Relaxed structures: Si2N2O

In Si2N2O, every Si atom was replaced by Ti or Ge. Each began in the structure of Si2N2O, and the atoms and the lattice relaxed within its symmetry.

Ti2N2O (Cmc21), relaxed in PBE (GPAW):
{"group": "Cmc2_1", "cell": {"a": 10.098, "b": 6.051, "c": 5.466}, "sites": [["N", "8b", 0.2265, 0.1111, 0.8937], ["O", "4a", 0, 0.1963, 0.2611], ["Ti", "8b", 0.1784, 0.1554, 0.2293]]}
